Relaxed structures: MgHfOs2C4

One point defect at a time was put into MgHfOs2C4: C vacancy (site 2 of 4); Hf-on-Mg antisite. The perfect cell has 32 atoms. Its lattice was held, and the atoms relaxed.

MgHfOs2C4 (P4mm), relaxed in PBE (VASP):
{"group": "P4mm", "cell": {"a": 3.649, "c": 7.326}, "sites": [["C", "1a", 0, 0, 0.1549], ["C", "1a", 0, 0, 0.3493], ["C", "1b", 0.5, 0.5, 0.6527], ["C", "1b", 0.5, 0.5, 0.8491], ["Hf", "1a", 0, 0, 0.6325], ["Mg", "1b", 0.5, 0.5, 0.3609], ["Os", "2c", 0, 0.5, 0.0003]]}

A neutral C vacancy (site 2 of 4) in MgHfOs2C4 (P4mm), 32-atom cell, relaxed in PBE (VASP):
{"group": "I4mm", "cell": {"a": 7.297, "c": 14.652}, "sites": [["C", "2a", 0, 0, 0.3365], ["C", "2a", 0, 0, 0.8171], ["C", "2a", 0, 0, 0.9188], ["C", "4b", 0, 0.5, 0.3261], ["C", "4b", 0, 0.5, 0.4241], ["C", "8c", 0.2433, 0.2433, 0.0738], ["C", "8c", 0.2454, 0.2454, 0.1721], ["Hf", "8c", 0.2337, 0.2337, 0.9318], ["Mg", "2a", 0, 0, 0.0725], ["Mg", "2a", 0, 0, 0.5679], ["Mg", "4b", 0, 0.5, 0.069], ["Os", "8d", 0, 0.2479, 0.2604], ["Os", "8d", 0, 0.2511, 0.7431]]}

A neutral Hf-on-Mg antisite in MgHfOs2C4 (P4mm), 32-atom cell, relaxed in PBE (VASP):
{"group": "I4mm", "cell": {"a": 7.297, "c": 14.652}, "sites": [["C", "2a", 0, 0, 0.3259], ["C", "2a", 0, 0, 0.4257], ["C", "2a", 0, 0, 0.8267], ["C", "2a", 0, 0, 0.926], ["C", "4b", 0, 0.5, 0.3246], ["C", "4b", 0, 0.5, 0.4229], ["C", "8c", 0.2429, 0.2429, 0.5747], ["C", "8c", 0.2498, 0.2498, 0.673], ["Hf", "2a", 0, 0, 0.5716], ["Hf", "8c", 0.2473, 0.2473, 0.9329], ["Mg", "2a", 0, 0, 0.0722], ["Mg", "4b", 0, 0.5, 0.0687], ["Os", "8d", 0, 0.2496, 0.7502], ["Os", "8d", 0, 0.2497, 0.2492]]}
